Crystal record: TiAlSi (Cmcm)

This crystal was derived from TiGaSi (Cmcm) by replacing Ga by Al.

r2SCAN: meta-GGA DFT, gave the structure
HSE06: hybrid DFT, relaxed for itself

Computing times, on virtual CPUs of a shared AMD EPYC server
Method | k-points | One run
r2SCAN | 12×12×11 | 94 s on 1 CPU
r2SCAN+SOC | 12×12×11 | 80 s on 2 CPUs
HSE06 | 10×10×9 | 29 s on 8 CPUs
HSE12 | 10×10×9 | 43 s on 6 CPUs
PBEsol+DMFT (w2dynamics) | 10×10×10 | not given
One run is the wall time to compute the 6-atom cell from scratch, at fixed geometry with those k-points, plus any analysis of its bands, orbitals and charges, which differs between methods. DMFT's k-points and times are for primitive cells, which can have fewer atoms, and one run covers its bands and all the iterations of its loop.

The plasma energy is the unscreened one, from the bands' slopes on the Fermi surface, which was sampled on a fine grid of its own, and not on the k-mesh. It is not the plasmon's energy, which is shifted by transitions between bands. Among metals that have been measured, Drude fits to optical data mostly come within 10% of such values for simple and noble metals. They are up to about 40% lower for transition metals and their compounds, and lower still for strongly correlated ones. The mean over directions is a root mean square. The resistivity is only the part that phonons cause in a perfect, ordered crystal, by the Boltzmann equation with harmonic phonons and no thermal expansion. In tests, half of 74 compounds measured 1.1 to 2 times r2SCAN's value, or 1.2 to 2.1 times PBEsol's, in part from their defects. A quarter measured more, carbides often several times as much, and a few about a third less than was computed. The mean over directions is the inverse of the mean conductivity, and is near a polycrystal's value. HSE06 tends to make a metal's bands too wide and its moments too large, so a GGA is often nearer to measurement.

The crystal is orthorhombic (Cmcm). Its primitive cell in extended XYZ format, in Å:
6
Lattice="1.8645 -6.569 0 1.8645 6.569 0 0 0 3.6413" pbc="T T T"
Si 1.864 -0.906 0.91
Si 1.864 0.906 2.731
Ti 1.864 -5.421 0.91
Ti 1.864 5.421 2.731
Al 1.864 3.281 0.91
Al 1.864 -3.281 2.731

At 0 K, r2SCAN finds no imaginary vibration in a supercell of 384 atoms.

Property | r2SCAN | HSE06
Formation energy (eV/atom) | −0.512 | −0.539
Volume per atom (Å³) | 14.87 | 14.79
Resistivity from phonons at 300 K (mean over directions), in μΩ cm | 14.2 | n/a
Drude plasma energy (mean over directions), in eV | 4.46 | n/a

It has no band gap in r2SCAN, and the states at the Fermi level are mainly Ti d. It has none in HSE06 or HSE12 either. Dynamical mean-field theory (PBEsol+DMFT in w2dynamics; U = 3.7 eV and J = 0.57 eV on Ti d) describes the paramagnet at 600 K. Such results depend on U and J. The paramagnet is a Fermi liquid. It has a mass enhancement of 1.1 and no large unscreened d moment.